Relaxed structures: NbPt

Superlattices of NbPt and NbNi were built with (100) interfaces. Each has n planes of Pt and then n of Ni, and n was varied. Each stands free: its atoms and lattice relaxed, so the two kinds of layer share one in-plane lattice. The two pure crystals are given unstrained, in the same structure.

NbPt (Pmma), relaxed in TM (VASP):
{"group": "Pmma", "cell": {"a": 4.607, "b": 2.776, "c": 5.004}, "sites": [["Nb", "2e", 0.25, 0, 0.822], ["Pt", "2f", 0.25, 0.5, 0.3281]]}

Nb2NiPt (Pmm2), 1 + 1 superlattice, relaxed in PBEsol (VASP):
{"group": "Pmm2", "cell": {"a": 2.738, "b": 4.47, "c": 4.896}, "sites": [["Nb", "1a", 0, 0, 0.8235], ["Nb", "1b", 0, 0.5, 0.1864], ["Ni", "1c", 0.5, 0, 0.3256], ["Pt", "1d", 0.5, 0.5, 0.6645]]}

Nb2NiPt (Pmm2), 1 + 1 superlattice, relaxed in TM (VASP):
{"group": "Pmm2", "cell": {"a": 2.745, "b": 4.488, "c": 4.905}, "sites": [["Nb", "1a", 0, 0, 0.8223], ["Nb", "1b", 0, 0.5, 0.1865], ["Ni", "1c", 0.5, 0, 0.3268], ["Pt", "1d", 0.5, 0.5, 0.6644]]}

Nb2NiPt (P2/m), 2 + 2 superlattice, relaxed in PBEsol (VASP):
{"group": "P2/m", "cell": {"a": 4.889, "b": 2.745, "c": 8.894, "beta": 90.46}, "sites": [["Nb", "2m", 0.1775, 0, 0.8658], ["Nb", "2m", 0.196, 0, 0.387], ["Ni", "2n", 0.3305, 0.5, 0.6258], ["Pt", "2n", 0.3303, 0.5, 0.1277]]}

Nb2NiPt (Pmm2), 3 + 3 superlattice, relaxed in r2SCAN (VASP):
{"group": "Pmm2", "cell": {"a": 2.758, "b": 13.434, "c": 4.929}, "sites": [["Nb", "1a", 0, 0, 0.2064], ["Nb", "1b", 0, 0.5, 0.8199], ["Nb", "2g", 0, 0.1552, 0.8107], ["Nb", "2g", 0, 0.3228, 0.1817], ["Ni", "1c", 0.5, 0, 0.6625], ["Ni", "2h", 0.5, 0.1616, 0.3327], ["Pt", "1d", 0.5, 0.5, 0.3202], ["Pt", "2h", 0.5, 0.3272, 0.6704]]}

Nb2NiPt (Pmm2), 3 + 3 superlattice, relaxed in PBEsol (VASP):
{"group": "Pmm2", "cell": {"a": 2.745, "b": 13.334, "c": 4.89}, "sites": [["Nb", "1a", 0, 0, 0.2047], ["Nb", "1b", 0, 0.5, 0.8213], ["Nb", "2g", 0, 0.1556, 0.8122], ["Nb", "2g", 0, 0.3234, 0.1802], ["Ni", "1c", 0.5, 0, 0.6629], ["Ni", "2h", 0.5, 0.1618, 0.3326], ["Pt", "1d", 0.5, 0.5, 0.3218], ["Pt", "2h", 0.5, 0.3274, 0.6697]]}

Nb2NiPt (P2/m), 4 + 4 superlattice, relaxed in r2SCAN (VASP):
{"group": "P2/m", "cell": {"a": 4.934, "b": 2.755, "c": 17.908, "beta": 90.18}, "sites": [["Nb", "2m", 0.1789, 0, 0.3016], ["Nb", "2m", 0.1807, 0, 0.5651], ["Nb", "2m", 0.1933, 0, 0.824], ["Nb", "2m", 0.1993, 0, 0.06], ["Ni", "2n", 0.3309, 0.5, 0.1805], ["Ni", "2n", 0.3394, 0.5, 0.9412], ["Pt", "2n", 0.3224, 0.5, 0.4342], ["Pt", "2n", 0.3319, 0.5, 0.6949]]}

Nb2NiPt (P2/m), 4 + 4 superlattice, relaxed in PBEsol (VASP):
{"group": "P2/m", "cell": {"a": 4.896, "b": 2.741, "c": 17.777, "beta": 90.19}, "sites": [["Nb", "2m", 0.1775, 0, 0.302], ["Nb", "2m", 0.1794, 0, 0.5649], ["Nb", "2m", 0.1921, 0, 0.8236], ["Nb", "2m", 0.1971, 0, 0.0601], ["Ni", "2n", 0.3306, 0.5, 0.1808], ["Ni", "2n", 0.3394, 0.5, 0.9412], ["Pt", "2n", 0.3235, 0.5, 0.4343], ["Pt", "2n", 0.3326, 0.5, 0.6947]]}
